Relaxed structures: CaMgF4

One point defect at a time was put into CaMgF4: Mg vacancy; Ca vacancy; Cu interstitial. The perfect cell has 24 atoms. Its lattice was held, and the atoms relaxed.

CaMgF4 (C2/c), relaxed in r2SCAN:
{"group": "C2/c", "cell": {"a": 6.908, "b": 10.841, "c": 5.081, "beta": 129.51}, "sites": [["Ca", "4e", 0, 0.1375, 0.75], ["F", "8f", 0.1497, 0.2906, 0.1497], ["F", "8f", 0.238, 0.4711, 0.7336], ["Mg", "4e", 0, 0.4117, 0.25]]}

CaMgF4 (C2/c), relaxed in PBEsol:
{"group": "C2/c", "cell": {"a": 6.917, "b": 10.836, "c": 5.091, "beta": 129.72}, "sites": [["Ca", "4e", 0, 0.1379, 0.75], ["F", "8f", 0.1514, 0.2901, 0.1502], ["F", "8f", 0.239, 0.4715, 0.7358], ["Mg", "4e", 0, 0.4111, 0.25]]}

A neutral Mg vacancy in CaMgF4 (C2/c), 24-atom cell, spin-polarized, relaxed in r2SCAN:
23
Lattice="0.2198 -5.4203 3.9201 0.2198 5.4203 3.9201 -6.9083 0 -0.0021" pbc="T T T"
F -2.286 -0.376 0.895
F -6.239 -0.376 1.063
F -4.618 -2.329 2.46
F -0.979 3.168 2.462
Ca -2.508 -1.415 2.882
Mg -5.928 -0.943 2.919
F -4.22 0.135 3.017
F -0.697 0.378 3.028
Ca -5.798 4.005 2.996
F -0.419 -2.252 3.418
F -3.688 3.091 3.417
F -6.121 2.254 4.447
F -3.07 -2.924 4.686
F -5.875 -0.324 4.846
Ca -0.589 -3.996 4.9
Mg -0.589 0.974 4.9
Ca -4.043 1.39 4.899
F -2.211 -0.324 4.952
F -5.016 -2.924 5.111
F -1.965 2.254 5.351
F -3.866 0.135 6.781
F -0.48 0.378 6.772
Mg -2.158 -0.943 6.879

A neutral Mg vacancy in CaMgF4 (C2/c), 24-atom cell, spin-polarized, relaxed in PBEsol (doubtful):
23
Lattice="0.2122 -5.4181 3.9155 0.2122 5.4181 3.9155 -6.917 0 0.0118" pbc="T T T"
F -2.293 -0.364 0.901
F -6.247 -0.364 1.071
F -4.621 -2.335 2.456
F -0.972 3.153 2.457
Ca -2.524 -1.409 2.876
Mg -5.937 -0.955 2.931
F -4.225 0.12 3.045
F -0.703 0.372 3.018
Ca -5.803 4.009 3.012
F -0.438 -2.265 3.42
F -3.707 3.083 3.432
F -6.131 2.259 4.453
F -3.088 -2.885 4.702
Ca -0.599 -4.011 4.896
F -5.902 -0.322 4.863
F -2.214 -0.322 4.941
Mg -0.599 0.976 4.896
Ca -4.058 1.385 4.902
F -5.028 -2.885 5.102
F -1.985 2.259 5.35
F -3.891 0.12 6.759
F -0.495 0.372 6.774
Mg -2.179 -0.955 6.872

A neutral Ca vacancy in CaMgF4 (C2/c), 24-atom cell, spin-polarized, relaxed in r2SCAN:
23
Lattice="0.2198 -5.4203 3.9201 0.2198 5.4203 3.9201 -6.9083 0 -0.0021" pbc="T T T"
F -2.52 -0.317 0.944
F -6.005 -0.317 1.013
Mg -4.263 0.917 0.979
F -1.036 3.162 2.509
F -4.517 -2.21 2.571
F -4.226 0.18 2.814
Mg -5.942 -0.942 2.921
Ca -2.438 -1.44 3.001
F -0.672 0.334 2.974
F -3.789 3.21 3.306
F -0.362 -2.258 3.371
F -2.706 -3.186 4.466
F -6.516 2.47 4.71
F -5.925 -0.387 4.803
Ca -0.589 -3.926 4.9
Mg -0.589 0.765 4.9
F -2.161 -0.387 4.995
F -1.569 2.47 5.088
F -5.38 -3.186 5.332
Ca -5.647 -1.44 6.796
F -0.505 0.334 6.826
Mg -2.143 -0.942 6.877
F -3.86 0.18 6.984

A neutral Ca vacancy in CaMgF4 (C2/c), 24-atom cell, spin-polarized, relaxed in PBEsol:
23
Lattice="0.2122 -5.4181 3.9155 0.2122 5.4181 3.9155 -6.917 0 0.0118" pbc="T T T"
F -6.015 -0.311 1.017
F -2.525 -0.311 0.955
Mg -4.27 0.925 0.986
F -1.029 3.153 2.499
F -4.513 -2.219 2.605
F -4.235 0.181 2.821
Mg -5.95 -0.956 2.93
Ca -5.876 3.979 2.885
Ca -2.451 -1.439 3.003
F -0.679 0.326 2.964
F -3.815 3.199 3.283
F -0.382 -2.265 3.377
F -2.705 -3.178 4.474
F -6.527 2.486 4.723
F -5.939 -0.382 4.818
Ca -0.599 -3.932 4.896
Mg -0.599 0.777 4.896
F -2.177 -0.382 4.986
F -1.589 2.486 5.08
F -5.411 -3.178 5.33
F -0.519 0.326 6.828
Mg -2.166 -0.956 6.874
F -3.88 0.181 6.983

A neutral Cu interstitial in CaMgF4 (C2/c), 24-atom cell, spin-polarized, relaxed in r2SCAN:
25
Lattice="0.2198 -5.4203 3.9201 0.2198 5.4203 3.9201 -6.9083 0 -0.0021" pbc="T T T"
F -2.752 -0.192 0.908
F -5.773 -0.192 1.033
Mg -4.263 1.056 0.97
F -4.573 -2.264 2.5
F -1.045 3.188 2.458
Mg -5.903 -0.921 2.891
F -4.172 0.346 2.927
Ca -2.524 -1.423 2.993
F -0.703 0.353 3.006
F -0.352 -2.232 3.404
F -3.732 3.156 3.362
F -6.128 2.11 4.37
F -2.69 -3.076 4.507
F -5.8 -0.349 4.8
Ca -0.589 -3.939 4.892
Mg -0.589 0.781 4.892
Ca -4.043 1.479 4.891
Cu -0.588 3.574 4.892
F -2.285 -0.349 4.981
F -5.396 -3.076 5.274
F -1.958 2.11 5.411
Ca -5.561 -1.423 6.788
F -0.474 0.353 6.777
Mg -2.182 -0.921 6.89
F -3.914 0.346 6.855

A neutral Cu interstitial in CaMgF4 (C2/c), 24-atom cell, spin-polarized, relaxed in PBEsol:
25
Lattice="0.2122 -5.4181 3.9155 0.2122 5.4181 3.9155 -6.917 0 0.0118" pbc="T T T"
F -2.738 -0.205 0.923
F -5.801 -0.205 1.033
Mg -4.27 1.045 0.978
F -4.575 -2.276 2.518
F -1.038 3.184 2.453
Mg -5.917 -0.931 2.908
F -4.184 0.332 2.936
Ca -2.536 -1.434 3.008
F -0.708 0.352 2.995
F -0.373 -2.234 3.407
F -3.753 3.142 3.354
F -6.129 2.132 4.376
F -2.695 -3.081 4.517
F -5.815 -0.335 4.816
Ca -0.599 -3.932 4.888
Mg -0.599 0.812 4.888
Ca -4.058 1.482 4.894
Cu -0.599 3.609 4.888
F -2.3 -0.335 4.971
F -5.421 -3.081 5.27
F -1.986 2.132 5.412
Ca -5.579 -1.434 6.779
F -0.49 0.351 6.78
Mg -2.198 -0.932 6.88
F -3.932 0.332 6.851
